Ba2YVO6 (Fm-3m)

The starting structure is that of Ba2LuIrO6 (P4/mnc), with Ir replaced by V, and Lu replaced by Y.

VASP relaxed the atoms and the lattice in PBE+U, with PBE PAW potentials (O, V_pv, Y_sv, Ba_sv_GW), a 520 eV cutoff, Gaussian smearing of 0.05 eV, U = 3.25 eV on V d and 4×4×3 k-points along the computed cell's own vectors. r2SCAN was run once at that geometry, with no U, from the same starting spins. The spins are collinear and spin–orbit coupling is left out, so no moment has an orbital part. An atom's moment is the part within a sphere round it, so the atoms' moments needn't add up to the cell's.

Computing times, on virtual CPUs of a shared server
Method | k-points | Work | Runs | Total CPU time
PBE+U (VASP) | 4×4×3 | 1 cell of 20 atoms, relaxed | 3 | 53 min
r2SCAN (VASP) | 4×4×3 | 1 cell of 20 atoms, fixed geometry | 1 | 35 min
A total includes any relaxation, mostly from another method's geometry, and further runs for band edges, spin states, other properties or references, whose cells and meshes can differ.

The PBE+U formation energy is against the pure elements, each relaxed by the same method but with no U on V. It includes the fitted corrections of Wang et al. (2021) that the Materials Project uses: −0.687 eV for each O and −1.700 eV for each V. In a test on known compounds, such values lay typically 0.05 eV per atom from measured enthalpies, and over 0.18 in one case of ten. It doesn't show whether the crystal is stable against other compounds.

The crystal is cubic, Fm-3m (No. 225), with a = 8.325 Å. These and the sites are of the conventional cell, and the computed one has 20 atoms.

Element | Site | Position | Spin moment in PBE+U (μB) | Spin moment in r2SCAN (μB)
O | 24e | 0, 0, 0.2307 | 0.00 | 0.00
V | 4a | 0, 0, 0 | 0.00 | 0.00
Y | 4b | 0, 0, 1/2 | 0.00 | 0.00
Ba | 8c | 1/4, 1/4, 1/4 | 0.00 | 0.00

Property | Method and value
Net spin moment of the 20-atom cell | PBE+U gives 0.00 μB, r2SCAN gives 0.00 μB
Formation energy | PBE+U gives −3.210 eV/atom
Volume | PBE+U gives 14.43 Å³ per atom

In PBE+U the state given has no atom with a moment of 0.1 μB or more, and a gap at the computed k-points. Its spins started with sizes of 3 μB on V. The crystal was first relaxed from a start with parallel spins, and one other pattern of signs was then tried at that geometry. That ended with much the same moments as the first. An order that wasn't tried may lie lower. The relaxation kept the symmetry of the atoms and their starting spins. Any distortions of under 0.02 Å were then averaged out. The crystal started in the space group P4/mnc and ended in Fm-3m.